Crystal record: In3B3PSb5 (Pmm2)

This crystal was modelled from In3Ga3AsSb5 (Pmm2; itself made from InSb by substitution) by replacing As by P, then replacing Ga by B.

How was it computed?
Structure relaxed by PBEsol in the program VASP. Relaxed separately: the machine-learned potential PET-MAD-S 1.6.

Computing times, on virtual CPUs of a shared Intel Xeon server
Method | k-points | One run
PBEsol (VASP) | 6×6×4 | 3.3 min on 2 CPUs
r2SCAN (VASP) | 6×6×4 | 6.2 min on 2 CPUs
HSE06 (VASP) | 6×6×4 | 25 min on 16 CPUs
PET-MAD-S 1.6 | n/a | under 1 s on 1 CPU
One run is the wall time to compute the 12-atom cell from scratch, at fixed geometry with those k-points, plus any analysis of its bands, orbitals and charges, which differs between methods. HSE06 (VASP) takes its exact exchange from every second k-point along each axis.

An atom moved by 0.9 Å as the cell relaxed, so its bonds may not be those that it was built with. A machine-learned potential finds that this structure, once disturbed, distorts and gains at least 248 meV per atom. The formation energy's elemental references include orthorhombic P. Optical values are for the mean permittivity over polarisations, from direct transitions, broadened by 0.1 eV or more, and lack excitons, local fields and phonons. They have a k-mesh of their own (8×8×6), which can leave them a few per cent off. Free electrons have Gaussian fillings of 0.2 eV here, and an assumed damping of 0.1 eV. In tests on known metals, the reflectance of orange or red light was typically 5 points off, but up to 30 in coloured ones such as copper and gold. In tests on known crystals, the index and extinction at 193 nm were typically 0.1 off, and at times 0.6.

Where are the atoms?
The crystal is orthorhombic (Pmm2). Its primitive cell in extended XYZ format, in Å:
12
Lattice="0 5.0467 0 5.0881 0 0 0 0 -9.686" pbc="T T T"
B 0 0 -7.735
B 0 0 -6.006
B 2.544 2.523 -0.486
P 0 2.523 -3.105
In 2.544 2.523 -3.044
In 0 0 -2.368
In 2.544 2.523 -6.846
Sb 2.544 0 -1.046
Sb 2.544 0 -4.762
Sb 0 2.523 -5.664
Sb 2.544 0 -7.938
Sb 0 2.523 -9.117

What does the calculation predict?
Property | PBEsol | PET-MAD-S 1.6
Formation energy (eV/atom) | 0.616 | 0.625
Volume per atom (Å³) | 20.73 | 21.67
Reflectance at 589 nm (%) | 72.7 | n/a
Refractive index at 589 nm | 3.17 | n/a
Extinction coefficient at 193 nm | 2.33 | n/a

It has no band gap in PBEsol. It has none in HSE06 either.

What is known of its stability?
At 0 K, PET-MAD-S 1.6 finds it unstable, with imaginary vibration at the zone centre (down to 215i cm⁻¹). In PBEsol it is unstable against its elements.